Relaxed structures: Ga3AlN4

In Ga3AlN4, one N atom in 16 (site 3 of 4) was replaced by C, O or Ge. All runs used one cell of 32 atoms, in which the atoms and the lattice relaxed.

C substituting for N (site 3 of 4) in Ga3AlN4 (P3m1), 1 in 16, relaxed in PBEsol (VASP):
{"group": "P3m1", "cell": {"a": 6.327, "c": 10.349}, "sites": [["Al", "1a", 0, 0, 0.2485], ["Al", "3d", 0.0006, 0.5003, 0.2501], ["C", "1a", 0, 0, 0.9367], ["Ga", "1a", 0, 0, 0.7487], ["Ga", "1b", "1/3", "2/3", 0.0026], ["Ga", "1b", "1/3", "2/3", 0.4981], ["Ga", "3d", 0.3334, 0.1667, 0.0055], ["Ga", "3d", 0.3337, 0.1668, 0.4958], ["Ga", "3d", 0.5006, 0.0013, 0.749], ["N", "1a", 0, 0, 0.4322], ["N", "1b", "1/3", "2/3", 0.1921], ["N", "1b", "1/3", "2/3", 0.6876], ["N", "3d", 0.0014, 0.5007, 0.4331], ["N", "3d", 0.3351, 0.1676, 0.6839], ["N", "3d", 0.3356, 0.1678, 0.1948], ["N", "3d", 0.5003, 0.0006, 0.939]]}

O substituting for N (site 3 of 4) in Ga3AlN4 (P3m1), 1 in 16, relaxed in PBEsol (VASP):
{"group": "P3m1", "cell": {"a": 6.348, "c": 10.341}, "sites": [["Al", "1a", 0, 0, 0.2493], ["Al", "3d", 0.0008, 0.5004, 0.2503], ["Ga", "1a", 0, 0, 0.7404], ["Ga", "1b", "1/3", "2/3", 0.0038], ["Ga", "1b", "1/3", "2/3", 0.4978], ["Ga", "3d", 0.0004, 0.5002, 0.7493], ["Ga", "3d", 0.3345, 0.1673, 0.4959], ["Ga", "3d", 0.3405, 0.1702, 0.0047], ["N", "1a", 0, 0, 0.4332], ["N", "1b", "1/3", "2/3", 0.1935], ["N", "1b", "1/3", "2/3", 0.6875], ["N", "3d", 0.0006, 0.5003, 0.9396], ["N", "3d", 0.0011, 0.5005, 0.4333], ["N", "3d", 0.3339, 0.167, 0.1937], ["N", "3d", 0.3351, 0.1675, 0.6861], ["O", "1a", 0, 0, 0.9358]]}

Ge substituting for N (site 3 of 4) in Ga3AlN4 (P3m1), 1 in 16, relaxed in PBEsol (VASP):
{"group": "P3m1", "cell": {"a": 6.402, "c": 10.547}, "sites": [["Al", "1a", 0, 0, 0.249], ["Al", "3d", 0.0044, 0.5022, 0.2549], ["Ga", "1a", 0, 0, 0.7122], ["Ga", "1b", "1/3", "2/3", 0.0027], ["Ga", "1b", "1/3", "2/3", 0.5026], ["Ga", "3d", 0.3389, 0.1694, 0.4911], ["Ga", "3d", 0.3629, 0.1815, 0.0181], ["Ga", "3d", 0.5019, 0.0037, 0.7486], ["Ge", "1a", 0, 0, 0.9244], ["N", "1a", 0, 0, 0.4322], ["N", "1b", "1/3", "2/3", 0.1924], ["N", "1b", "1/3", "2/3", 0.6909], ["N", "3d", 0.0063, 0.5031, 0.4334], ["N", "3d", 0.3409, 0.1704, 0.203], ["N", "3d", 0.3444, 0.1722, 0.6753], ["N", "3d", 0.5005, 0.0011, 0.9402]]}
